Crystal record: Mo2RuCoSi2 (Pmmm)

The starting structure is that of CoSi2 (Fm-3m), with 1/2 of the Si replaced by Mo and 1/2 of the Co replaced by Ru in one ordered arrangement.

The geometry is from PBE (Quantum ESPRESSO, 40 Ry cutoff) under symmetry constraints.

Computing times, on virtual CPUs of a shared server
Method | k-points | One run
PBE (Quantum ESPRESSO) | 10×9×7 | 1.7 min on 6 CPUs
One run is the wall time to compute the 6-atom cell from scratch, at fixed geometry with those k-points, plus any analysis of its bands, orbitals and charges, which differs between methods.

A machine-learned potential finds that this structure, once disturbed, distorts and gains at least 6 meV per atom. The density of states is a broadened average over interpolated bands, and can be 20% or more from the value at the Fermi level itself. The properties listed below are for a state with no moment on Co.

{"space_group": "Pmmm (No. 47)", "abc_angstrom": [3.843, 4.12, 5.856], "angles": [90, 90, 90], "sites": [["Si", "2s", 0.5, 0, 0.2412], ["Co", "1a", 0, 0, 0], ["Mo", "2r", 0, 0.5, 0.2296], ["Ru", "1h", 0.5, 0.5, 0.5]]}

Formation energy (eV/atom): PBE gives −0.013
Volume per atom (Å³): PBE gives 15.45
Density of states at E_F (states/eV per atom): PBE gives 0.67

It has no band gap in PBE, and the states at the Fermi level are mainly Mo d and Co d. The machine-learned potential MACE-MPA-0 has no result, as it relaxes the parent to another structure.